Relaxed structures: ZnS

The amount of F in ZnS was varied, by putting it in place of one S atom (site 3 of 4) in cells of 48 and 16 atoms. In each cell the atoms and the lattice relaxed.

F substituting for S (site 3 of 4) in ZnS (P63mc), 4.17% F, relaxed in r2SCAN (VASP):
{"group": "P31m", "cell": {"a": 6.588, "c": 24.845}, "sites": [["F", "1a", 0, 0, 0.2177], ["S", "1a", 0, 0, 0.4689], ["S", "1a", 0, 0, 0.8445], ["S", "2b", "1/3", "2/3", 0.2187], ["S", "2b", "1/3", "2/3", 0.4673], ["S", "2b", "1/3", "2/3", 0.8444], ["S", "3c", 0, 0.3294, 0.3422], ["S", "3c", 0, 0.3332, 0.7186], ["S", "3c", 0, 0.334, 0.9699], ["S", "3c", 0, 0.6663, 0.5932], ["S", "3c", 0, 0.6694, 0.0956], ["Zn", "1a", 0, 0, 0.1292], ["Zn", "1a", 0, 0, 0.3758], ["Zn", "1a", 0, 0, 0.7505], ["Zn", "2b", "1/3", "2/3", 0.1256], ["Zn", "2b", "1/3", "2/3", 0.3731], ["Zn", "2b", "1/3", "2/3", 0.7504], ["Zn", "3c", 0, 0.3209, 0.248], ["Zn", "3c", 0, 0.3331, 0.6246], ["Zn", "3c", 0, 0.3335, 0.8759], ["Zn", "3c", 0, 0.6653, 0.4992], ["Zn", "3c", 0, 0.6677, 0.0013]]}

F substituting for S (site 3 of 4) in ZnS (P63mc), 4.17% F, relaxed in PBEsol (Quantum ESPRESSO):
{"group": "P31m", "cell": {"a": 6.544, "c": 24.671}, "sites": [["F", "1a", 0, 0, 0.2181], ["S", "1a", 0, 0, 0.469], ["S", "1a", 0, 0, 0.8446], ["S", "2b", "1/3", "2/3", 0.2186], ["S", "2b", "1/3", "2/3", 0.4673], ["S", "2b", "1/3", "2/3", 0.8444], ["S", "3c", 0, 0.3294, 0.3421], ["S", "3c", 0, 0.3332, 0.7187], ["S", "3c", 0, 0.3342, 0.9699], ["S", "3c", 0, 0.6663, 0.5933], ["S", "3c", 0, 0.6693, 0.0955], ["Zn", "1a", 0, 0, 0.1289], ["Zn", "1a", 0, 0, 0.3758], ["Zn", "1a", 0, 0, 0.7504], ["Zn", "2b", "1/3", "2/3", 0.1254], ["Zn", "2b", "1/3", "2/3", 0.373], ["Zn", "2b", "1/3", "2/3", 0.7503], ["Zn", "3c", 0, 0.3214, 0.2479], ["Zn", "3c", 0, 0.3331, 0.6248], ["Zn", "3c", 0, 0.3335, 0.8759], ["Zn", "3c", 0, 0.6651, 0.4994], ["Zn", "3c", 0, 0.668, 0.0012]]}

F substituting for S (site 3 of 4) in ZnS (P63mc), 4.17% F, relaxed in LDA (SIESTA):
{"group": "P31m", "cell": {"a": 6.528, "c": 24.596}, "sites": [["F", "1a", 0, 0, 0.2185], ["S", "1a", 0, 0, 0.4691], ["S", "1a", 0, 0, 0.8447], ["S", "2b", "1/3", "2/3", 0.219], ["S", "2b", "1/3", "2/3", 0.4668], ["S", "2b", "1/3", "2/3", 0.8445], ["S", "3c", 0, 0.3288, 0.3417], ["S", "3c", 0, 0.3331, 0.7187], ["S", "3c", 0, 0.3345, 0.9701], ["S", "3c", 0, 0.6662, 0.5932], ["S", "3c", 0, 0.67, 0.0958], ["Zn", "1a", 0, 0, 0.1305], ["Zn", "1a", 0, 0, 0.3759], ["Zn", "1a", 0, 0, 0.7506], ["Zn", "2b", "1/3", "2/3", 0.1255], ["Zn", "2b", "1/3", "2/3", 0.3723], ["Zn", "2b", "1/3", "2/3", 0.7503], ["Zn", "3c", 0, 0.316, 0.2472], ["Zn", "3c", 0, 0.333, 0.6247], ["Zn", "3c", 0, 0.3336, 0.876], ["Zn", "3c", 0, 0.6647, 0.4992], ["Zn", "3c", 0, 0.6685, 0.0016]]}

F substituting for S (site 3 of 4) in ZnS (P63mc), 12.5% F, relaxed in r2SCAN (VASP):
16
Lattice="3.8046 0 0 -1.9023 3.2949 0 0 0 24.4279" pbc="T T T"
Zn 0 0 0.152
S 0 0 2.497
Zn 0 2.197 3.272
F 0 2.197 5.337
Zn 1.902 1.098 5.851
S 1.902 1.098 8.218
Zn 0 2.197 9
S 0 2.197 11.338
Zn 0 0 12.116
S 0 0 14.452
Zn 1.902 1.098 15.229
S 1.902 1.098 17.565
Zn 0 2.197 18.345
S 0 2.197 20.687
Zn 1.902 1.098 21.465
S 1.902 1.098 23.802

F substituting for S (site 3 of 4) in ZnS (P63mc), 12.5% F, relaxed in PBEsol (Quantum ESPRESSO):
16
Lattice="3.7774 0 0 -1.8887 3.2713 0 0 0 24.2575" pbc="T T T"
Zn 0 0 0.154
S 0 0 2.482
Zn 0 2.181 3.254
F 0 2.181 5.322
Zn 1.889 1.09 5.813
S 1.889 1.09 8.16
Zn 0 2.181 8.935
S 0 2.181 11.253
Zn 0 0 12.025
S 0 0 14.345
Zn 1.889 1.09 15.117
S 1.889 1.09 17.438
Zn 0 2.181 18.216
S 0 2.181 20.541
Zn 1.889 1.09 21.315
S 1.889 1.09 23.636

F substituting for S (site 3 of 4) in ZnS (P63mc), 12.5% F, relaxed in LDA (SIESTA):
16
Lattice="3.7665 0 0 -1.8832 3.2619 0 0 0 24.1088" pbc="T T T"
Zn 0 0 0.179
S 0 0 2.503
Zn 0 2.175 3.298
F 0 2.175 5.344
Zn 1.883 1.087 5.716
S 1.883 1.087 8.062
Zn 0 2.175 8.837
S 0 2.175 11.153
Zn 0 0 11.927
S 0 0 14.241
Zn 1.883 1.087 15.015
S 1.883 1.087 17.33
Zn 0 2.175 18.109
S 0 2.175 20.426
Zn 1.883 1.087 21.198
S 1.883 1.087 23.513
